Relaxed structures: Ge5Si7

In Ge5Si7, one Ge atom in 10 (site 1 of 5) was replaced by C, As or Sb. All runs used one cell of 24 atoms, in which the atoms and the lattice relaxed.

Ge5Si7 (Pm), relaxed in LDA (CP2K):
{"group": "Pm", "cell": {"a": 5.466, "b": 3.868, "c": 11.599, "beta": 90.02}, "sites": [["Ge", "1a", 0.2546, 0, 0.1638], ["Ge", "1a", 0.4964, 0, 0.3381], ["Ge", "1b", 0.7462, 0.5, 0.994], ["Ge", "1b", 0.7551, 0.5, 0.3386], ["Ge", "1b", 0.9968, 0.5, 0.1652], ["Si", "1a", 0.2474, 0, 0.5059], ["Si", "1a", 0.2479, 0, 0.8303], ["Si", "1a", 0.4959, 0, 0.9942], ["Si", "1a", 0.5032, 0, 0.6678], ["Si", "1b", 0.0036, 0.5, 0.829], ["Si", "1b", 0.0044, 0.5, 0.5059], ["Si", "1b", 0.7485, 0.5, 0.6672]]}

C substituting for Ge (site 1 of 5) in Ge5Si7 (Pm), 1 in 10, relaxed in r2SCAN (our DFT code):
24
Lattice="-5.4138 3.8423 0.0022 5.4138 3.8423 -0.0022 0.0048 3.8423 -11.5508" pbc="T T T"
Ge -1.376 5.763 -11.473
Si 2.907 7.405 -11.47
Si -2.507 7.965 -11.467
C -1.346 9.606 -11.446
Si -0.103 9.606 -9.922
Si -4.062 7.689 -9.702
Si 1.352 7.68 -9.704
Si 0.032 5.763 -9.558
Si 4.041 5.763 -7.891
Si -2.731 7.671 -7.76
Si 2.683 7.698 -7.762
Si -1.37 5.763 -7.669
Si -0.009 9.606 -5.956
Si 1.323 3.842 -5.853
Si 1.323 7.685 -5.853
Si -0.011 5.763 -5.748
Ge 4.082 5.763 -3.972
Ge -2.771 3.833 -3.869
Ge 2.643 3.851 -3.871
Ge -1.322 5.763 -3.725
Ge -0.026 1.921 -1.927
Ge 1.411 3.822 -1.777
Ge -4.003 3.862 -1.775
Ge -0.09 5.763 -1.56

C substituting for Ge (site 1 of 5) in Ge5Si7 (Pm), 1 in 10, relaxed in PBEsol (our DFT code):
24
Lattice="-5.4022 3.8366 0.0019 5.4022 3.8366 -0.0019 0.004 3.8366 -11.5342" pbc="T T T"
Ge -1.385 5.755 -11.449
Si 2.908 7.381 -11.447
Si -2.494 7.965 -11.445
C -1.341 9.591 -11.427
Si -0.1 9.591 -9.918
Si -4.055 7.676 -9.694
Si 1.347 7.67 -9.695
Si 0.031 5.755 -9.536
Si 4.031 5.755 -7.895
Si -2.726 7.66 -7.755
Si 2.676 7.686 -7.757
Si -1.369 5.755 -7.651
Si -0.01 9.591 -5.966
Si 1.319 3.837 -5.851
Si 1.319 7.673 -5.851
Si -0.014 5.755 -5.733
Ge 4.075 5.755 -3.98
Ge -2.77 3.828 -3.864
Ge 2.632 3.845 -3.866
Ge -1.315 5.755 -3.706
Ge -0.035 1.918 -1.926
Ge 1.411 3.815 -1.765
Ge -3.991 3.858 -1.763
Ge -0.088 5.755 -1.541

C substituting for Ge (site 1 of 5) in Ge5Si7 (Pm), 1 in 10, relaxed in LDA (CP2K):
24
Lattice="-5.3484 3.7975 0.0021 5.3484 3.7975 -0.0021 0.0044 3.7975 -11.4144" pbc="T T T"
Ge -1.361 5.696 -11.343
Si 2.876 7.313 -11.34
Si -2.472 7.877 -11.338
C -1.325 9.494 -11.322
Si -0.101 9.494 -9.817
Si -4.012 7.598 -9.594
Si 1.336 7.592 -9.596
Si 0.029 5.696 -9.446
Si 3.993 5.696 -7.806
Si -2.701 7.582 -7.669
Si 2.648 7.608 -7.671
Si -1.353 5.696 -7.573
Si -0.013 9.494 -5.885
Si 1.308 3.797 -5.777
Si 1.308 7.595 -5.777
Si -0.014 5.696 -5.667
Ge 4.028 5.696 -3.921
Ge -2.735 3.788 -3.816
Ge 2.613 3.807 -3.818
Ge -1.31 5.696 -3.669
Ge -0.025 1.899 -1.906
Ge -3.959 3.818 -1.755
Ge 1.389 3.777 -1.757
Ge -0.085 5.696 -1.541

As substituting for Ge (site 1 of 5) in Ge5Si7 (Pm), 1 in 10, relaxed in r2SCAN (our DFT code):
24
Lattice="-5.5146 3.9269 0.0004 5.5146 3.9269 -0.0004 0.0009 3.9269 -11.711" pbc="T T T"
Ge -1.373 5.89 -11.622
Si -2.791 7.816 -11.621
Si 2.723 7.892 -11.622
As -1.391 9.817 -11.622
Si 0.033 5.89 -9.685
Si 1.36 7.843 -9.711
Si -4.155 7.865 -9.71
Si 0.062 9.817 -9.67
Si -1.399 5.89 -7.81
Si 4.104 5.89 -7.825
Si -2.742 7.85 -7.818
Si 2.773 7.858 -7.818
Si 0.029 9.817 -5.953
Si 1.344 3.928 -5.94
Si 0.027 5.89 -5.934
Si 1.344 7.853 -5.94
Ge -2.79 3.92 -3.977
Ge 2.724 3.934 -3.978
Ge -1.365 5.89 -3.978
Ge 4.164 5.89 -3.994
Ge 0.031 5.89 -1.966
Ge -0.028 1.963 -1.943
Ge 1.421 3.903 -1.91
Ge -4.094 3.951 -1.909

As substituting for Ge (site 1 of 5) in Ge5Si7 (Pm), 1 in 10, relaxed in PBEsol (our DFT code):
24
Lattice="-5.5051 3.9244 0.0005 5.5051 3.9244 -0.0005 0.0012 3.9244 -11.6909" pbc="T T T"
Ge -1.367 5.887 -11.595
Si -2.784 7.813 -11.594
Si 2.721 7.885 -11.595
As -1.391 9.811 -11.597
Si 0.035 5.887 -9.66
Si 1.355 7.837 -9.689
Si -4.15 7.861 -9.689
Si 0.061 9.811 -9.652
Si -1.4 5.887 -7.794
Si 4.091 5.887 -7.815
Si -2.734 7.843 -7.805
Si 2.771 7.854 -7.806
Si 0.032 9.811 -5.954
Si 1.339 3.925 -5.937
Si 0.031 5.887 -5.927
Si 1.339 7.848 -5.937
Ge -2.787 3.917 -3.976
Ge 2.718 3.932 -3.976
Ge -1.361 5.887 -3.974
Ge 4.16 5.887 -3.996
Ge 0.031 5.887 -1.958
Ge -0.031 1.962 -1.941
Ge 1.422 3.898 -1.904
Ge -4.084 3.951 -1.903

As substituting for Ge (site 1 of 5) in Ge5Si7 (Pm), 1 in 10, relaxed in LDA (CP2K):
24
Lattice="-5.4492 3.883 0.0001 5.4492 3.883 -0.0001 0.0003 3.883 -11.5696" pbc="T T T"
Ge -1.351 5.824 -11.489
Si -2.76 7.725 -11.488
Si 2.69 7.807 -11.488
As -1.372 9.707 -11.49
Si 0.029 5.824 -9.57
Si -4.106 7.779 -9.593
Si 1.343 7.753 -9.594
Si 0.062 9.707 -9.552
Si -1.384 5.824 -7.713
Si 4.054 5.824 -7.728
Si -2.708 7.761 -7.721
Si 2.741 7.771 -7.721
Si 1.328 3.884 -5.862
Si 0.026 5.824 -5.855
Si 1.328 7.765 -5.862
Si 0.028 9.707 -5.875
Ge -2.753 3.875 -3.925
Ge 2.696 3.891 -3.925
Ge -1.354 5.824 -3.924
Ge 4.112 5.824 -3.94
Ge -0.025 1.941 -1.923
Ge -4.051 3.907 -1.893
Ge 1.398 3.859 -1.893
Ge 0.033 5.824 -1.948

Sb substituting for Ge (site 1 of 5) in Ge5Si7 (Pm), 1 in 10, relaxed in r2SCAN (our DFT code):
24
Lattice="-5.5489 3.9514 -0.0053 5.5489 3.9514 0.0053 -0.0113 3.9514 -11.7884" pbc="T T T"
Ge -1.397 5.927 -11.696
Si -2.912 7.777 -11.703
Si 2.637 8.028 -11.698
Sb -1.408 9.878 -11.701
Si 0.019 5.927 -9.749
Si -4.192 7.918 -9.733
Si 1.357 7.888 -9.728
Si 0.104 9.878 -9.589
Si -1.412 5.927 -7.873
Si -2.745 7.903 -7.857
Si 2.803 7.902 -7.852
Si 4.127 5.927 -7.799
Si 1.351 3.953 -5.981
Si -5.507 5.927 -5.962
Si 0.038 5.927 -6.013
Si 1.351 7.901 -5.981
Ge -1.38 5.927 -4.083
Ge -2.796 3.946 -4.025
Ge 2.753 3.957 -4.02
Ge 4.193 5.927 -4.001
Ge 0.056 5.927 -2.119
Ge -0.035 1.976 -1.951
Ge 1.419 3.93 -1.96
Ge -4.13 3.973 -1.966

Sb substituting for Ge (site 1 of 5) in Ge5Si7 (Pm), 1 in 10, relaxed in PBEsol (our DFT code):
24
Lattice="-5.5377 3.9483 -0.0039 5.5377 3.9483 0.0039 -0.0084 3.9483 -11.7661" pbc="T T T"
Ge -1.386 5.922 -11.668
Si -2.903 7.769 -11.673
Si 2.634 8.024 -11.669
Sb -1.403 9.871 -11.673
Si 0.024 5.922 -9.723
Si -4.183 7.913 -9.709
Si 1.355 7.88 -9.705
Si 0.106 9.871 -9.564
Si -1.412 5.922 -7.858
Si 4.113 5.922 -7.785
Si -2.735 7.896 -7.842
Si 2.802 7.898 -7.838
Si 1.347 3.95 -5.977
Si -5.492 5.922 -5.957
Si 0.044 5.922 -6.009
Si 1.347 7.895 -5.977
Ge -1.377 5.922 -4.083
Ge -2.792 3.941 -4.023
Ge 2.746 3.955 -4.019
Ge 4.188 5.922 -4.001
Ge 0.057 5.922 -2.116
Ge 1.42 3.924 -1.955
Ge -4.118 3.972 -1.959
Ge -0.036 1.974 -1.947

Sb substituting for Ge (site 1 of 5) in Ge5Si7 (Pm), 1 in 10, relaxed in LDA (CP2K):
24
Lattice="-5.4819 3.9064 -0.0043 5.4819 3.9064 0.0043 -0.009 3.9064 -11.6448" pbc="T T T"
Ge -1.372 5.86 -11.562
Si -2.875 7.684 -11.566
Si 2.606 7.941 -11.562
Sb -1.387 9.766 -11.563
Si 0.018 5.86 -9.633
Si -4.14 7.829 -9.615
Si 1.342 7.796 -9.611
Si 0.104 9.766 -9.469
Si -1.395 5.86 -7.776
Si -2.71 7.812 -7.759
Si 2.772 7.813 -7.755
Si 4.075 5.86 -7.701
Si 1.336 3.908 -5.902
Si -5.44 5.86 -5.881
Si 0.038 5.86 -5.934
Si 1.336 7.811 -5.902
Ge -2.758 3.9 -3.972
Ge 2.724 3.912 -3.968
Ge -1.367 5.86 -4.029
Ge 4.14 5.86 -3.948
Ge 0.061 5.86 -2.1
Ge -0.031 1.953 -1.931
Ge -4.083 3.929 -1.948
Ge 1.398 3.884 -1.944
